Ho5Mn2B2C5 (Cmmm)

The starting structure is that of Lu5Re2C7 (Cmmm), with Lu replaced by Ho, Re replaced by Mn, and the C on one of its sites replaced by B.

VASP relaxed the atoms and the lattice in PBE, with PBE PAW potentials (B, C, Mn_pv, Ho_3), a 520 eV cutoff, Gaussian smearing of 0.1 eV and 8×4×2 k-points along the computed cell's own vectors. The spins are collinear and spin–orbit coupling is left out, so no moment has an orbital part. An atom's moment is the part within a sphere round it, so the atoms' moments needn't add up to the cell's. In a test, such moments on V to Ni lay typically 0.2 to 0.4 μB from measured ordered moments. In a test, a search of spin orders like the one below ended with antiparallel spins for three in four known antiferromagnets, and with parallel ones for seven in eight ferromagnets.

Computing times, on virtual CPUs of a shared server
Method | k-points | Work | Runs | Total CPU time
PBE (VASP) | 8×4×2 | 1 cell of 28 atoms, relaxed | 9 | 15 h
A total includes any relaxation, mostly from another method's geometry, and further runs for band edges, spin states, other properties or references, whose cells and meshes can differ.

The 4f electrons of Ho are frozen in the core, as in Ho³⁺, so no computed moment includes theirs. By Hund's rules the free ion has 10 μB, from spin and orbit together, and a crystal's field can lower that. The PBE formation energy is against the pure elements, each relaxed by the same method, and has no fitted corrections. In a test on known compounds, such values lay typically 0.05 eV per atom from measured enthalpies, and over 0.18 in one case of ten. It doesn't show whether the crystal is stable against other compounds.

The crystal is orthorhombic (Cmmm). Its 28-atom cell in extended XYZ format, in Å:
28
Lattice="0 0 -3.4337 -7.808 0 0 0 14.6659 0" pbc="T T T"
B -5.856 10.999 0
B -5.856 3.666 0
B -1.952 3.666 0
B -1.952 10.999 0
C -6.454 0 0
C -1.354 0 0
C 0 0 0
C -3.904 1.887 -1.717
C -3.904 12.778 -1.717
C -2.55 7.333 0
C -5.258 7.333 0
C -3.904 7.333 0
C 0 9.22 -1.717
C 0 5.445 -1.717
Mn -3.904 2.994 0
Mn -3.904 11.672 0
Mn 0 10.327 0
Mn 0 4.339 0
Ho -6.225 12.807 -1.717
Ho -1.583 1.859 -1.717
Ho -6.225 1.859 -1.717
Ho -1.583 12.807 -1.717
Ho -3.904 0 0
Ho -2.321 5.474 -1.717
Ho -5.487 9.192 -1.717
Ho -2.321 9.192 -1.717
Ho -5.487 5.474 -1.717
Ho 0 7.333 0

Spin moments in μB, without the 4f electrons of Ho, in the same order of atoms:
PBE: 0.09 −0.09 −0.09 0.09 0.00 0.00 0.00 −0.04 0.04 0.00 0.00 0.00 0.04 −0.04 1.20 −1.20 −1.20 1.20 0.03 −0.03 −0.03 0.03 0.00 −0.03 0.03 0.03 −0.03 0.00

Property | Method and value
Net spin moment of the 28-atom cell, without the 4f electrons of Ho | PBE gives 0.00 μB
Formation energy | PBE gives −0.210 eV/atom
Volume | PBE gives 14.04 Å³ per atom

In PBE the state given has antiparallel spins that cancel, and no gap or one of under 0.1 eV. Its spins started with sizes of 4 μB on Mn. The cell was doubled to hold this order. The crystal was first relaxed from a start with parallel spins, and two other patterns of signs were then tried at that geometry. The lower lay 4 meV per atom of Mn below the first state, so it was relaxed in its turn and is the one given. The first had parallel spins, with a net moment of 3.15 μB for this cell. So small a difference leaves the true order open. The relaxation kept the symmetry of the atoms and their starting spins. Any distortions of under 0.02 Å were then averaged out.